Crystal record: Mg5S4Te (I4/m)

Mg5S4Te was modelled from Pb5S4Te (I4/m; itself made from PbS by substitution) by replacing Pb by Mg.

Method
PBEsol: plane-wave DFT (GPAW), gave the structure
PBE0@PBE: hybrid DFT (GPAW), at the PBEsol geometry
SevenNet-l3i5: machine-learned potential, relaxed for itself

Computing times, on virtual CPUs of a shared server
Method | k-points | One run
PBEsol (GPAW) | 6×6×6 | 3.4 min on 2 CPUs
PBE0@PBE (GPAW) | 4×4×4 | 5.4 min on 4 CPUs
SevenNet-l3i5 | n/a | under 1 s on 1 CPU
One run is the wall time to compute the 10-atom cell from scratch, at fixed geometry with those k-points, plus any analysis of its bands, orbitals and charges, which differs between methods.

Spin-orbit coupling is left out of the properties listed below, though the crystal holds Te. The formation energy's elemental references include the S8 molecule. In PBEsol, the valence edge lies off the points of symmetry and was only roughly located, which at times puts the hole mass 10% or more off.

Structure
The crystal is tetragonal, I4/m (No. 87), with a = 8.423 Å, c = 5.377 Å. Its sites are S 8h (0.303, 0.104, 0); Te 2b (0, 0, 1/2); Mg 8h (0.180, 0.390, 0), 2a (0, 0, 0).

Properties
Property | Method and value
Band gap (eV) | PBEsol gives 2.08, PBE0@PBE gives 3.68
Formation energy (eV/atom) | PBEsol gives −1.307, SevenNet-l3i5 gives −1.240
Volume per atom (Å³) | PBEsol gives 19.08, SevenNet-l3i5 gives 19.52
Bulk modulus (GPa) | SevenNet-l3i5 gives 66
Harmonic-mean hole mass (m_e) | PBEsol gives 0.83

In PBEsol the gap is indirect; the valence edge is mainly S p and Te p; the conduction edge is mainly Mg s.

Stability
At 0 K, SevenNet-l3i5 finds no imaginary vibration in a supercell of 80 atoms.